Relaxed structures: In2GaAl3N6

In In2GaAl3N6, one Al atom in 9 (site 1 of 3) was replaced by Ge or Sn. All runs used one cell of 36 atoms, in which the atoms and the lattice relaxed.

In2GaAl3N6 (Cm), relaxed in PBE (VASP):
{"group": "Cm", "cell": {"a": 12.114, "b": 3.273, "c": 7.802, "beta": 104.62}, "sites": [["Al", "2a", 0.1139, 0, 0.2206], ["Al", "2a", 0.2216, 0.5, 0.9569], ["Al", "2a", 0.384, 0, 0.2733], ["Ga", "2a", 0.2781, 0.5, 0.5504], ["In", "2a", 0.0605, 0, 0.602], ["In", "2a", 0.4404, 0, 0.8987], ["N", "2a", 0.1066, 0.5, 0.0873], ["N", "2a", 0.1707, 0.5, 0.7037], ["N", "2a", 0.2603, 0, 0.3967], ["N", "2a", 0.3038, 0, 0.0308], ["N", "2a", 0.4225, 0.5, 0.722], ["N", "2a", 0.4776, 0.5, 0.3175]]}

Ge substituting for Al (site 1 of 3) in In2GaAl3N6 (Cm), 1 in 9, relaxed in PBE (VASP):
36
Lattice="-6.0944 -4.9175 -0.0133 6.0944 -4.9175 0.0133 -1.9926 0 7.5707" pbc="T T T"
N 3.646 -6.546 0.243
N -2.462 -4.917 0.231
N 3.646 -3.289 0.243
N 1.139 -8.196 0.671
N 1.134 -4.917 0.661
N 1.139 -1.639 0.671
Al 0.944 -6.577 1.688
Al -5.142 -4.917 1.665
Al 0.944 -3.258 1.688
Al -1.953 -8.2 2.086
Al -1.971 -4.917 2.065
Al -1.953 -1.635 2.086
N -0.905 -6.556 2.373
N 5.19 -4.917 2.406
N -0.905 -3.279 2.373
N 2.383 -6.554 3.008
N -3.716 -4.917 2.999
N 2.383 -3.281 3.008
Ga -3.808 -6.556 4.165
Ga 2.313 -4.917 4.173
Ga -3.808 -3.279 4.165
In -0.481 -6.563 4.548
In -6.554 -4.917 4.548
In -0.481 -3.272 4.548
N -5.418 -6.566 5.323
N -5.418 -3.269 5.323
N 0.677 -4.917 5.351
N -2.39 -6.557 5.461
N 3.712 -4.917 5.48
N -2.39 -3.278 5.461
In -2.487 -8.192 6.799
In -2.542 -4.917 6.79
In -2.487 -1.643 6.799
Al -5.311 -6.542 7.231
Al -5.311 -3.293 7.231
Ge 0.795 -4.917 7.254

Sn substituting for Al (site 1 of 3) in In2GaAl3N6 (Cm), 1 in 9, relaxed in PBE (VASP):
36
Lattice="-6.1147 -4.9534 -0.0048 6.1147 -4.9534 0.0048 -2.01 0 7.6311" pbc="T T T"
N 3.74 -6.728 0.265
N -2.474 -4.953 0.252
N 3.74 -3.179 0.265
N 1.142 -8.254 0.685
N 1.142 -1.653 0.685
N 1.012 -4.953 0.752
Al 0.919 -6.635 1.727
Al -5.167 -4.953 1.69
Al 0.919 -3.272 1.727
Al -1.949 -8.232 2.112
Al -1.976 -4.953 2.093
Al -1.949 -1.674 2.112
N -0.918 -6.607 2.426
N 5.195 -4.953 2.419
N -0.918 -3.3 2.426
N 2.401 -6.617 3.012
N -3.735 -4.953 3.032
N 2.401 -3.29 3.012
Ga 2.338 -4.953 4.139
Ga -3.83 -6.602 4.204
Ga -3.83 -3.304 4.204
In -0.504 -6.639 4.572
In -6.591 -4.953 4.595
In -0.504 -3.268 4.572
N 0.662 -4.953 5.181
N -5.448 -6.606 5.382
N -5.448 -3.301 5.382
N -2.406 -6.592 5.506
N 3.695 -4.953 5.518
N -2.406 -3.314 5.506
In -2.473 -8.237 6.84
In -2.589 -4.953 6.845
In -2.473 -1.67 6.84
Al -5.335 -6.562 7.309
Sn 0.794 -4.953 7.268
Al -5.335 -3.345 7.309
